Monoclinic W2Ti2Te5Se3 from first principles

W2Ti2Te5Se3 was built from WMoSe4 (Amm2) by replacing 62.5% of the Se by Te in an ordered pattern, then replacing Mo by Ti.

Method
We optimised the atoms and lattice with plane-wave rVV10 in VASP, keeping the symmetry. For comparison we relaxed it with r2SCAN+rVV10 (our DFT code).

Computing times, on virtual CPUs of a shared AMD EPYC server
Method | k-points | One run
rVV10 (VASP) | 10×6×3 | not given
r2SCAN+rVV10 (our DFT code) | 10×6×3 | 1.7 min on 2 CPUs
HSE06 (our DFT code) | 10×6×3 | 2.3 min on 12 CPUs
One run is the wall time to compute the 12-atom cell from scratch, at fixed geometry with those k-points, plus any analysis of its bands, orbitals and charges, which differs between methods.

The density of states is a broadened average over interpolated bands, and can be 20% or more from the value at the Fermi level itself. The geometry comes from the rVV10 functional, which tends to make lattice constants too large, by up to about 3%.

Structure
The crystal is monoclinic (Pm). Its primitive cell in POSCAR format:
W2Ti2Te5Se3
1.0
0 3.5896 0
-0.3341 0 -6.217
-13.8323 0 -0.8226
Se Te Ti W
3 5 2 2
Direct
0 0.3491 0.8782
0 0.8209 0.6149
0.5 0.3776 0.3893
0.5 0.8498 0.8614
0 0.2859 0.1319
0.5 0.7838 0.1252
0.5 0.3152 0.6415
0 0.884 0.3646
0 0.5171 0.4989
0.5 0.0168 0.5055
0 0.9932 0.994
0.5 0.4772 0.9946

Properties
Property | Method and value
Formation energy (eV/atom) | rVV10 gives −0.406, r2SCAN+rVV10 gives −0.569
Volume per atom (Å³) | rVV10 gives 25.64, r2SCAN+rVV10 gives 24.83
Density of states within 0.4 eV of E_F (states/eV per atom) | rVV10 gives 0.46, r2SCAN+rVV10 gives 0.36

It has no band gap in rVV10.